Ga2PCl (P-6m2)

Ga2PCl was modelled from In2PCl (P-6m2; itself made from GaSe by substitution) by replacing In by Ga.

Structure relaxed by rev-vdW-DF2 in the program VASP. Also run on that structure: the hybrid HSE06@PBE (GPAW) and r2SCAN (VASP).

Computing times, on virtual CPUs of a shared server
Method | k-points | One run
rev-vdW-DF2 (VASP) | 8×8×2 | not given
r2SCAN (VASP) | 8×8×2 | not given
HSE06@PBE (GPAW) | 4×4×1 | 37 s on 2 CPUs
One run is the wall time to compute the 8-atom cell from scratch, at fixed geometry with those k-points, plus any analysis of its bands, orbitals and charges, which differs between methods.

A machine-learned potential finds that this structure, once disturbed, distorts and gains at least 153 meV per atom. The formation energy's elemental references include orthorhombic P.

The crystal is hexagonal (P-6m2). Its primitive cell in JSON:
{"lattice_angstrom": [[3.8562, 0.0, 0.0], [-1.9281, 3.3396, 0.0], [0.0, 0.0, 17.8348]], "species": ["P", "P", "Cl", "Cl", "Ga", "Ga", "Ga", "Ga"], "fractional": [[0.0, 0.0, 0.3689], [0.0, 0.0, 0.6311], [0.3333, 0.6667, 0.8096], [0.3333, 0.6667, 0.1904], [0.0, 0.0, 0.8926], [0.3333, 0.6667, 0.3957], [0.3333, 0.6667, 0.6043], [0.0, 0.0, 0.1074]]}

Band gap (eV): rev-vdW-DF2 gives 0.87, HSE06@PBE gives 1.47, r2SCAN gives 1.11
Formation energy (eV/atom): rev-vdW-DF2 gives −0.318
Volume per atom (Å³): rev-vdW-DF2 gives 28.71
Harmonic-mean electron mass (m_e): rev-vdW-DF2 gives 0.760, r2SCAN gives 0.828
Harmonic-mean hole mass (m_e): rev-vdW-DF2 gives 1.01, r2SCAN gives 1.01

In rev-vdW-DF2 the gap is direct; the valence edge is mainly P p; the conduction edge is mainly Ga p.